Computed properties of V6CrOs4Ru (Imm2)

This crystal was derived from V6CrRu5 (Immm) by replacing 80% of the Ru by Os in an ordered pattern.

How was it computed?
r2SCAN: meta-GGA DFT, gave the structure
HSE06: hybrid DFT, relaxed for itself
PBEsol: plane-wave DFT, relaxed for itself

Computing times, on virtual CPUs of a shared AMD EPYC server
Method | k-points | One run
r2SCAN | 7×7×7 | 2.8 min on 1 CPU
PBEsol | 7×7×7 | 2 min on 2 CPUs
r2SCAN+rVV10 | 7×7×7 | 1.9 min on 1 CPU
HSE06 | 7×7×7 | 2.5 min on 12 CPUs
One run is the wall time to compute the 12-atom cell from scratch, at fixed geometry with those k-points, plus any analysis of its bands, orbitals and charges, which differs between methods.

The properties listed below are for a state with no moment on Cr. HSE06 tends to make a metal's bands too wide and its moments too large, so a GGA is often nearer to measurement. The density of states is a broadened average over interpolated bands, and can be 20% or more from the value at the Fermi level itself.

Where are the atoms?
The crystal is orthorhombic (Imm2). Its primitive cell in POSCAR format:
V6CrOs4Ru
1.0
-4.2096 0 0
0 5.9768 0
2.1048 -2.9884 -6.3285
V Cr Os Ru
6 1 4 1
Direct
0 0.2403 0
0 0.7597 0
0.662 0.9182 0.3239
0.3383 0.0824 0.6765
0.662 0.4057 0.3239
0.3383 0.5942 0.6765
0.4999 0.9999 0.9999
0.5005 0.5005 0.0009
0.8305 0.8305 0.6611
0.1685 0.1685 0.3371
0.8332 0.3332 0.6664
0.1668 0.6668 0.3336

What is known of its stability?
At 0 K, PBEsol finds no imaginary vibration at the zone centre. Its r2SCAN energy of mixing from V6CrRu5 and V6CrOs5 in the Immm structure is −6 meV/atom.

What does the calculation predict?
Formation energy (eV/atom): r2SCAN gives −0.325, HSE06 gives −0.323, PBEsol gives −0.270
Volume per atom (Å³): r2SCAN gives 13.27, HSE06 gives 13.08, PBEsol gives 13.07
Bulk modulus (GPa): r2SCAN gives 295, PBEsol gives 298
Density of states within 0.4 eV of E_F (states/eV per atom): r2SCAN gives 1.02, HSE06 gives 0.80, PBEsol gives 1.04
Shear modulus (GPa): r2SCAN gives 135, PBEsol gives 131

It has no band gap in r2SCAN, and the states at the Fermi level are mainly V d. It has none in HSE06 either.